Relaxed structures: KAlSiO4

In KAlSiO4, every K atom was replaced by Li, Na or Rb. Each began in the structure of KAlSiO4, and the atoms and the lattice relaxed within its symmetry.

KAlSiO4 (I-4), relaxed in r2SCAN (VASP):
{"group": "I-4", "cell": {"a": 5.326, "c": 7.598}, "sites": [["Al", "2b", 0, 0, 0.5], ["K", "2a", 0, 0, 0], ["O", "8g", 0.0728, 0.2599, 0.6296], ["Si", "2d", 0, 0.5, 0.75]]}

KAlSiO4 (I-4), relaxed in WC (GPAW):
{"group": "I-4", "cell": {"a": 5.337, "c": 7.633}, "sites": [["Al", "2b", 0, 0, 0.5], ["K", "2a", 0, 0, 0], ["O", "8g", 0.0815, 0.2601, 0.6295], ["Si", "2d", 0, 0.5, 0.75]]}

KAlSiO4 (I-4), relaxed in SCAN+rVV10 (VASP):
{"group": "I-4", "cell": {"a": 5.3, "c": 7.555}, "sites": [["Al", "2b", 0, 0, 0.5], ["K", "2a", 0, 0, 0], ["O", "8g", 0.077, 0.2599, 0.6297], ["Si", "2d", 0, 0.5, 0.75]]}

KAlSiO4 (I-4), relaxed in revTPSS (VASP):
{"group": "I-4", "cell": {"a": 5.368, "c": 7.657}, "sites": [["Al", "2b", 0, 0, 0.5], ["K", "2a", 0, 0, 0], ["O", "8g", 0.071, 0.2597, 0.6296], ["Si", "2d", 0, 0.5, 0.75]]}

KAlSiO4 (I-4), relaxed in vdW-DF-cx (SIESTA):
{"group": "I-4", "cell": {"a": 5.343, "c": 7.595}, "sites": [["Al", "2b", 0, 0, 0.5], ["K", "2a", 0, 0, 0], ["O", "8g", 0.0881, 0.26, 0.6302], ["Si", "2d", 0, 0.5, 0.75]]}

LiAlSiO4 (I-4), relaxed in PBEsol (VASP):
{"group": "I-4", "cell": {"a": 4.62, "c": 7.604}, "sites": [["Al", "2b", 0, 0, 0.5], ["Li", "2a", 0, 0, 0], ["O", "8g", 0.1751, 0.2721, 0.6242], ["Si", "2d", 0, 0.5, 0.75]]}

LiAlSiO4 (I-4), relaxed in SCAN+rVV10 (VASP):
{"group": "I-4", "cell": {"a": 4.564, "c": 7.605}, "sites": [["Al", "2b", 0, 0, 0.5], ["Li", "2a", 0, 0, 0], ["O", "8g", 0.1761, 0.2722, 0.6245], ["Si", "2d", 0, 0.5, 0.75]]}

LiAlSiO4 (I-4), relaxed in revTPSS (VASP):
{"group": "I-4", "cell": {"a": 4.627, "c": 7.601}, "sites": [["Al", "2b", 0, 0, 0.5], ["Li", "2a", 0, 0, 0], ["O", "8g", 0.1758, 0.272, 0.6243], ["Si", "2d", 0, 0.5, 0.75]]}

LiAlSiO4 (I-4), relaxed in vdW-DF-cx (SIESTA):
{"group": "I-4", "cell": {"a": 4.645, "c": 7.569}, "sites": [["Al", "2b", 0, 0, 0.5], ["Li", "2a", 0, 0, 0], ["O", "8g", 0.18, 0.2701, 0.6261], ["Si", "2d", 0, 0.5, 0.75]]}

NaAlSiO4 (I-4), relaxed in r2SCAN (VASP):
{"group": "I-4", "cell": {"a": 4.982, "c": 7.481}, "sites": [["Al", "2b", 0, 0, 0.5], ["Na", "2a", 0, 0, 0], ["O", "8g", 0.1304, 0.2647, 0.6274], ["Si", "2d", 0, 0.5, 0.75]]}

NaAlSiO4 (I-4), relaxed in WC (GPAW):
{"group": "I-4", "cell": {"a": 5.026, "c": 7.536}, "sites": [["Al", "2b", 0, 0, 0.5], ["Na", "2a", 0, 0, 0], ["O", "8g", 0.1311, 0.2645, 0.6274], ["Si", "2d", 0, 0.5, 0.75]]}

NaAlSiO4 (I-4), relaxed in SCAN+rVV10 (VASP):
{"group": "I-4", "cell": {"a": 4.953, "c": 7.446}, "sites": [["Al", "2b", 0, 0, 0.5], ["Na", "2a", 0, 0, 0], ["O", "8g", 0.1335, 0.2647, 0.6275], ["Si", "2d", 0, 0.5, 0.75]]}

NaAlSiO4 (I-4), relaxed in revTPSS (VASP):
{"group": "I-4", "cell": {"a": 5.032, "c": 7.531}, "sites": [["Al", "2b", 0, 0, 0.5], ["Na", "2a", 0, 0, 0], ["O", "8g", 0.1285, 0.2641, 0.6276], ["Si", "2d", 0, 0.5, 0.75]]}

NaAlSiO4 (I-4), relaxed in vdW-DF-cx (SIESTA):
{"group": "I-4", "cell": {"a": 5.03, "c": 7.439}, "sites": [["Al", "2b", 0, 0, 0.5], ["Na", "2a", 0, 0, 0], ["O", "8g", 0.138, 0.2632, 0.6292], ["Si", "2d", 0, 0.5, 0.75]]}

RbAlSiO4 (I-4), relaxed in PBEsol (VASP):
{"group": "I-4", "cell": {"a": 5.443, "c": 7.716}, "sites": [["Al", "2b", 0, 0, 0.5], ["O", "8g", 0.0445, 0.2591, 0.6296], ["Rb", "2a", 0, 0, 0], ["Si", "2d", 0, 0.5, 0.75]]}

RbAlSiO4 (I-4), relaxed in SCAN+rVV10 (VASP):
{"group": "I-4", "cell": {"a": 5.42, "c": 7.673}, "sites": [["Al", "2b", 0, 0, 0.5], ["O", "8g", 0.0397, 0.2591, 0.6297], ["Rb", "2a", 0, 0, 0], ["Si", "2d", 0, 0.5, 0.75]]}

RbAlSiO4 (I-4), relaxed in revTPSS (VASP):
{"group": "I-4", "cell": {"a": 5.482, "c": 7.761}, "sites": [["Al", "2b", 0, 0, 0.5], ["O", "8g", 0.0312, 0.259, 0.6295], ["Rb", "2a", 0, 0, 0], ["Si", "2d", 0, 0.5, 0.75]]}

RbAlSiO4 (I-4), relaxed in vdW-DF-cx (SIESTA):
{"group": "I-4", "cell": {"a": 5.465, "c": 7.729}, "sites": [["Al", "2b", 0, 0, 0.5], ["O", "8g", 0.0566, 0.2594, 0.63], ["Rb", "2a", 0, 0, 0], ["Si", "2d", 0, 0.5, 0.75]]}

RbAlSiO4 (I-4), held on the lattice of KAlSiO4, relaxed in r2SCAN (VASP):
{"group": "I-4", "cell": {"a": 5.326, "c": 7.598}, "sites": [["Al", "2b", 0, 0, 0.5], ["O", "8g", 0.0611, 0.2585, 0.6302], ["Rb", "2a", 0, 0, 0], ["Si", "2d", 0, 0.5, 0.75]]}

RbAlSiO4 (I-4), held on the lattice of KAlSiO4, relaxed in PBEsol (VASP):
{"group": "I-4", "cell": {"a": 5.328, "c": 7.614}, "sites": [["Al", "2b", 0, 0, 0.5], ["O", "8g", 0.0682, 0.2583, 0.6303], ["Rb", "2a", 0, 0, 0], ["Si", "2d", 0, 0.5, 0.75]]}

RbAlSiO4 (I-4), held on the lattice of KAlSiO4, relaxed in SCAN+rVV10 (VASP):
{"group": "I-4", "cell": {"a": 5.3, "c": 7.555}, "sites": [["Al", "2b", 0, 0, 0.5], ["O", "8g", 0.0655, 0.2584, 0.6304], ["Rb", "2a", 0, 0, 0], ["Si", "2d", 0, 0.5, 0.75]]}

RbAlSiO4 (I-4), held on the lattice of KAlSiO4, relaxed in revTPSS (VASP):
{"group": "I-4", "cell": {"a": 5.369, "c": 7.657}, "sites": [["Al", "2b", 0, 0, 0.5], ["O", "8g", 0.0597, 0.2584, 0.6301], ["Rb", "2a", 0, 0, 0], ["Si", "2d", 0, 0.5, 0.75]]}

RbAlSiO4 (I-4), held on the lattice of KAlSiO4, relaxed in vdW-DF-cx (SIESTA):
{"group": "I-4", "cell": {"a": 5.343, "c": 7.594}, "sites": [["Al", "2b", 0, 0, 0.5], ["O", "8g", 0.0784, 0.258, 0.6312], ["Rb", "2a", 0, 0, 0], ["Si", "2d", 0, 0.5, 0.75]]}
